Relaxed structures: LaIr3Pt2

In LaIr3Pt2, one La atom in 6 was replaced by K or Ba. All runs used one cell of 36 atoms, in which the atoms and the lattice relaxed.

LaIr3Pt2 (P6/mmm), relaxed in r2SCAN+rVV10+SOC:
{"group": "P6/mmm", "cell": {"a": 5.346, "c": 4.334}, "sites": [["Ir", "3g", 0, 0.5, 0.5], ["La", "1a", 0, 0, 0], ["Pt", "2c", "1/3", "2/3", 0]]}

LaIr3Pt2 (P6/mmm), relaxed in HSE06:
{"group": "P6/mmm", "cell": {"a": 5.335, "c": 4.346}, "sites": [["Ir", "3g", 0, 0.5, 0.5], ["La", "1a", 0, 0, 0], ["Pt", "2c", "1/3", "2/3", 0]]}

K substituting for La in LaIr3Pt2 (P6/mmm), 1 in 6, relaxed in r2SCAN:
{"group": "P6/mmm", "cell": {"a": 9.294, "c": 8.679}, "sites": [["Ir", "6i", 0, 0.5, 0.2472], ["Ir", "12o", 0.1679, 0.3358, 0.251], ["K", "1a", 0, 0, 0], ["La", "1b", 0, 0, 0.5], ["La", "2c", "1/3", "2/3", 0], ["La", "2d", "1/3", "2/3", 0.5], ["Pt", "6j", 0, 0.3292, 0], ["Pt", "6k", 0, 0.3356, 0.5]]}

K substituting for La in LaIr3Pt2 (P6/mmm), 1 in 6, relaxed in PBEsol:
{"group": "P6/mmm", "cell": {"a": 9.232, "c": 8.637}, "sites": [["Ir", "6i", 0, 0.5, 0.2473], ["Ir", "12o", 0.168, 0.3361, 0.2511], ["K", "1a", 0, 0, 0], ["La", "1b", 0, 0, 0.5], ["La", "2c", "1/3", "2/3", 0], ["La", "2d", "1/3", "2/3", 0.5], ["Pt", "6j", 0, 0.3294, 0], ["Pt", "6k", 0, 0.3356, 0.5]]}

K substituting for La in LaIr3Pt2 (P6/mmm), 1 in 6, relaxed in r2SCAN+rVV10+SOC:
{"group": "P6/mmm", "cell": {"a": 9.26, "c": 8.657}, "sites": [["Ir", "6i", 0, 0.5, 0.2471], ["Ir", "12o", 0.1682, 0.3364, 0.251], ["K", "1a", 0, 0, 0], ["La", "1b", 0, 0, 0.5], ["La", "2c", "1/3", "2/3", 0], ["La", "2d", "1/3", "2/3", 0.5], ["Pt", "6j", 0, 0.3287, 0], ["Pt", "6k", 0, 0.3355, 0.5]]}

K substituting for La in LaIr3Pt2 (P6/mmm), 1 in 6, relaxed in HSE06:
{"group": "P6/mmm", "cell": {"a": 9.242, "c": 8.68}, "sites": [["Ir", "6i", 0, 0.5, 0.2476], ["Ir", "12o", 0.1682, 0.3364, 0.2509], ["K", "1a", 0, 0, 0], ["La", "1b", 0, 0, 0.5], ["La", "2c", "1/3", "2/3", 0], ["La", "2d", "1/3", "2/3", 0.5], ["Pt", "6j", 0, 0.3296, 0], ["Pt", "6k", 0, 0.3355, 0.5]]}

Ba substituting for La in LaIr3Pt2 (P6/mmm), 1 in 6, relaxed in r2SCAN:
{"group": "P6/mmm", "cell": {"a": 9.325, "c": 8.684}, "sites": [["Ba", "1a", 0, 0, 0], ["Ir", "6i", 0, 0.5, 0.2512], ["Ir", "12o", 0.1692, 0.3384, 0.2501], ["La", "1b", 0, 0, 0.5], ["La", "2c", "1/3", "2/3", 0], ["La", "2d", "1/3", "2/3", 0.5], ["Pt", "6j", 0, 0.3363, 0], ["Pt", "6k", 0, 0.3328, 0.5]]}

Ba substituting for La in LaIr3Pt2 (P6/mmm), 1 in 6, relaxed in PBEsol:
{"group": "P6/mmm", "cell": {"a": 9.26, "c": 8.64}, "sites": [["Ba", "1a", 0, 0, 0], ["Ir", "6i", 0, 0.5, 0.2512], ["Ir", "12o", 0.1689, 0.3379, 0.2501], ["La", "1b", 0, 0, 0.5], ["La", "2c", "1/3", "2/3", 0], ["La", "2d", "1/3", "2/3", 0.5], ["Pt", "6j", 0, 0.336, 0], ["Pt", "6k", 0, 0.3327, 0.5]]}

Ba substituting for La in LaIr3Pt2 (P6/mmm), 1 in 6, relaxed in r2SCAN+rVV10+SOC:
{"group": "P6/mmm", "cell": {"a": 9.291, "c": 8.66}, "sites": [["Ba", "1a", 0, 0, 0], ["Ir", "6i", 0, 0.5, 0.2514], ["Ir", "12o", 0.1693, 0.3386, 0.25], ["La", "1b", 0, 0, 0.5], ["La", "2c", "1/3", "2/3", 0], ["La", "2d", "1/3", "2/3", 0.5], ["Pt", "6j", 0, 0.3362, 0], ["Pt", "6k", 0, 0.3324, 0.5]]}

Ba substituting for La in LaIr3Pt2 (P6/mmm), 1 in 6, relaxed in HSE06:
{"group": "P6/mmm", "cell": {"a": 9.271, "c": 8.681}, "sites": [["Ba", "1a", 0, 0, 0], ["Ir", "6i", 0, 0.5, 0.2509], ["Ir", "12o", 0.1691, 0.3382, 0.2502], ["La", "1b", 0, 0, 0.5], ["La", "2c", "1/3", "2/3", 0], ["La", "2d", "1/3", "2/3", 0.5], ["Pt", "6j", 0, 0.3359, 0], ["Pt", "6k", 0, 0.333, 0.5]]}
